Relaxed structures: Y3NiAl3Ge2

One point defect at a time was put into Y3NiAl3Ge2: Ge-on-Al antisite; Y vacancy. The perfect cell has 27 atoms. Its lattice was held, and the atoms relaxed.

A neutral Ge-on-Al antisite in Y3NiAl3Ge2 (P31m), 27-atom cell, relaxed in r2SCAN:
27
Lattice="6.9369 0 4.1609 -3.4684 6.0075 4.1609 -3.4684 -6.0075 4.1609" pbc="T T T"
Al 0.772 -1.375 2.082
Al -1.566 0 2.078
Al 0.772 1.375 2.082
Y -1.423 -2.418 4.144
Y 2.786 0 4.127
Y -1.423 2.418 4.144
Ni -0.016 0 4.163
Ge -3.47 -2.003 6.243
Ge 3.467 -1.995 6.221
Al 0.768 -1.36 6.242
Al -1.589 0 6.227
Al 0.768 1.36 6.242
Ge -3.47 2.003 6.243
Ge 3.467 1.995 6.221
Ge -0.111 -3.907 6.264
Ge -0.111 3.907 6.264
Y 2.058 -3.618 8.274
Ni 0.066 0 8.273
Y 2.811 0 8.312
Y 2.058 3.618 8.274
Y -1.431 -2.365 8.387
Ni -6.86 0 8.363
Y -4.12 0 8.369
Y -1.431 2.365 8.387
Al 0.854 -1.375 10.396
Ge -1.418 0 10.417
Al 0.854 1.375 10.396

A neutral Ge-on-Al antisite in Y3NiAl3Ge2 (P31m), 27-atom cell, relaxed in PBEsol:
27
Lattice="6.8807 0 4.1282 -3.4404 5.9589 4.1282 -3.4404 -5.9589 4.1282" pbc="T T T"
Al 0.774 -1.371 2.066
Al -1.57 0 2.066
Al 0.774 1.371 2.066
Y -1.407 -2.405 4.115
Ni -0.011 0 4.128
Y 2.771 0 4.105
Y -1.407 2.405 4.115
Ge -0.086 -3.9 6.211
Ge -3.437 -1.99 6.192
Ge 3.439 -1.983 6.179
Al 0.776 -1.359 6.193
Al -1.582 0 6.176
Al 0.776 1.359 6.193
Ge -3.437 1.99 6.192
Ge 3.439 1.983 6.179
Ge -0.086 3.9 6.211
Y 2.041 -3.583 8.217
Ni 0.047 0 8.22
Y 2.041 3.583 8.217
Y -1.415 -2.358 8.31
Ni -6.82 0 8.289
Y -4.085 0 8.287
Y 2.789 0 8.252
Y -1.415 2.358 8.31
Al 0.839 -1.372 10.315
Ge -1.464 0 10.333
Al 0.839 1.372 10.315

A neutral Ge-on-Al antisite in Y3NiAl3Ge2 (P31m), 27-atom cell, relaxed in r2SCAN+SOC:
27
Lattice="6.9388 0 4.1601 -3.4694 6.0092 4.1601 -3.4694 -6.0092 4.1601" pbc="T T T"
Al 0.773 -1.376 2.082
Al -1.567 0 2.078
Al 0.773 1.376 2.082
Y -1.423 -2.419 4.144
Y 2.786 0 4.126
Y -1.423 2.419 4.144
Ni -0.017 0 4.162
Ge -3.471 -2.003 6.242
Ge 3.468 -1.996 6.22
Al 0.768 -1.361 6.24
Al -1.59 0 6.226
Al 0.768 1.361 6.24
Ge -3.471 2.003 6.242
Ge 3.468 1.996 6.22
Ge -0.112 -3.908 6.263
Ge -0.112 3.908 6.263
Y 2.058 -3.619 8.272
Ni 0.067 0 8.271
Y 2.812 0 8.31
Y 2.058 3.619 8.272
Y -1.431 -2.365 8.386
Ni -6.862 0 8.362
Y -4.122 0 8.368
Y -1.431 2.365 8.386
Al 0.855 -1.376 10.395
Ge -1.418 0 10.415
Al 0.855 1.376 10.395

A neutral Y vacancy in Y3NiAl3Ge2 (P31m), 27-atom cell, relaxed in r2SCAN:
26
Lattice="6.9369 0 4.1609 -3.4684 6.0075 4.1609 -3.4684 -6.0075 4.1609" pbc="T T T"
Al 0.82 -1.369 1.998
Al 0.82 1.369 1.998
Al -1.547 0 2.092
Ni 0.016 0 4.128
Y -1.387 -2.476 4.17
Y 2.81 0 4.179
Ni 6.86 0 4.157
Y -1.387 2.476 4.17
Ge -0.001 -4.025 6.213
Ge 3.465 -2.012 6.241
Ge 3.465 2.012 6.241
Ge -0.001 4.025 6.213
Ge -3.476 -1.975 6.272
Al 0.776 -1.362 6.251
Al -1.606 0 6.258
Al 0.776 1.362 6.251
Ge -3.476 1.975 6.272
Y 2.049 -3.564 8.327
Y -1.423 -2.408 8.308
Y 2.82 0 8.296
Y -1.423 2.408 8.308
Y 2.049 3.564 8.327
Ni 0.033 0 8.36
Al -1.586 0 10.372
Al 0.812 -1.357 10.476
Al 0.812 1.357 10.476

A neutral Y vacancy in Y3NiAl3Ge2 (P31m), 27-atom cell, relaxed in PBEsol:
26
Lattice="6.8807 0 4.1282 -3.4404 5.9589 4.1282 -3.4404 -5.9589 4.1282" pbc="T T T"
Al 0.816 -1.369 1.984
Al 0.816 1.369 1.984
Al -1.554 0 2.076
Y -1.381 -2.448 4.141
Ni 0.018 0 4.1
Y 2.796 0 4.145
Ni 6.801 0 4.126
Y -1.381 2.448 4.141
Ge 0 -4.002 6.152
Ge -3.451 -1.954 6.234
Ge 3.438 -1.996 6.193
Al 0.781 -1.364 6.199
Al -1.604 0 6.219
Al 0.781 1.364 6.199
Ge -3.451 1.954 6.234
Ge 3.438 1.996 6.193
Ge 0 4.002 6.152
Y -1.404 -2.403 8.24
Y 2.8 0 8.233
Y -1.404 2.403 8.24
Y 2.03 -3.531 8.26
Ni 0.035 0 8.286
Y 2.03 3.531 8.26
Al -1.585 0 10.283
Al 0.81 -1.357 10.396
Al 0.81 1.357 10.396

A neutral Y vacancy in Y3NiAl3Ge2 (P31m), 27-atom cell, relaxed in r2SCAN+SOC:
26
Lattice="6.9388 0 4.1601 -3.4694 6.0092 4.1601 -3.4694 -6.0092 4.1601" pbc="T T T"
Al 0.82 -1.369 1.998
Al 0.82 1.369 1.998
Al -1.547 0 2.092
Ni 0.016 0 4.128
Y -1.387 -2.476 4.169
Y 2.81 0 4.178
Ni 6.861 0 4.156
Y -1.387 2.476 4.169
Ge -0.001 -4.026 6.212
Ge 3.466 -2.013 6.24
Ge 3.466 2.013 6.24
Ge -0.001 4.026 6.212
Ge -3.476 -1.976 6.271
Al 0.776 -1.362 6.25
Al -1.607 0 6.257
Al 0.776 1.362 6.25
Ge -3.476 1.976 6.271
Y 2.05 -3.565 8.326
Y -1.423 -2.409 8.307
Y 2.821 0 8.296
Y -1.423 2.409 8.307
Y 2.05 3.565 8.326
Ni 0.033 0 8.358
Al -1.587 0 10.37
Al 0.812 -1.356 10.474
Al 0.812 1.356 10.474
